Dy2FeIr2Cu4 (R-3m)

The starting structure is that of Ce2Cu5Zn2 (R-3m), with Ce replaced by Dy, the Cu on one of its sites replaced by Fe, and Zn replaced by Ir.

Method
VASP relaxed the atoms and the lattice in PBE, with PBE PAW potentials (Fe_pv, Cu, Dy_3, Ir), a 520 eV cutoff, Gaussian smearing of 0.1 eV and 6×6×6 k-points along the computed cell's own vectors. The spins are collinear and spin–orbit coupling is left out, so no moment has an orbital part. An atom's moment is the part within a sphere round it, so the atoms' moments needn't add up to the cell's. In a test, such moments on V to Ni lay typically 0.2 to 0.4 μB from measured ordered moments. In a test, a search of spin orders like the one below ended with antiparallel spins for three in four known antiferromagnets, and with parallel ones for seven in eight ferromagnets.

Computing times, on virtual CPUs of a shared Intel Xeon server
Method | k-points | Work | Runs | Total CPU time
PBE (VASP) | 6×6×6 | 1 cell of 18 atoms, relaxed | 5 | 5.8 h
A total includes any relaxation, mostly from another method's geometry, and further runs for band edges, spin states, other properties or references, whose cells and meshes can differ.

The 4f electrons of Dy are frozen in the core, as in Dy³⁺, so no computed moment includes theirs. By Hund's rules the free ion has 10 μB, from spin and orbit together, and a crystal's field can lower that. The PBE formation energy is against the pure elements, each relaxed by the same method, and has no fitted corrections. In a test on known compounds, such values lay typically 0.05 eV per atom from measured enthalpies, and over 0.18 in one case of ten. It doesn't show whether the crystal is stable against other compounds.

Structure
The crystal is trigonal (R-3m). Its 18-atom cell in fractional coordinates:
a, b, c = 5.22, 5.22, 12.826 Å; α, β, γ = 101.74°, 90°, 120°
Fe 0.2784 0.5567 0.8351
Fe 0.7216 0.4433 0.1649
Cu 0.1049 0.716 0.3272
Cu 0.3889 0.284 0.6728
Cu 0.6111 0.2223 0.3272
Cu 0.3889 0.7777 0.6728
Cu 0.8951 0.284 0.6728
Cu 0.6111 0.716 0.3272
Cu 0.3899 0.7799 0.1698
Cu 0.6101 0.2201 0.8302
Dy 0.9537 0.9074 0.8611
Dy 0.148 0.2961 0.4441
Dy 0.852 0.7039 0.5559
Dy 0.0463 0.0926 0.1389
Ir 0 0.5 0
Ir 0.5 0 0.5
Ir 0.5 0 0
Ir 0.5 0.5 0

Spin moments in μB, without the 4f electrons of Dy, in the same order of atoms:
PBE: 2.50 −2.50 0.01 −0.01 0.01 −0.01 −0.01 0.01 0.01 −0.01 −0.04 0.03 −0.03 0.04 0.00 0.00 0.00 0.00

Results
Property | Method and value
Net spin moment of the 18-atom cell, without the 4f electrons of Dy | PBE gives 0.00 μB
Formation energy | PBE gives −0.291 eV/atom
Volume | PBE gives 16.34 Å³ per atom

In PBE the state given has antiparallel spins that cancel, and no gap or one of under 0.1 eV. Its spins started with sizes of 3 μB on Fe. The crystal was first relaxed from a start with parallel spins, and one other pattern of signs was then tried at that geometry. That lay 20 meV per atom of Fe below the first state, so it was relaxed in its turn and is the one given. The first had parallel spins, with a net moment of 4.46 μB for this cell. An order that wasn't tried may lie lower. The relaxation kept the symmetry of the atoms and their starting spins. Any distortions of under 0.02 Å were then averaged out.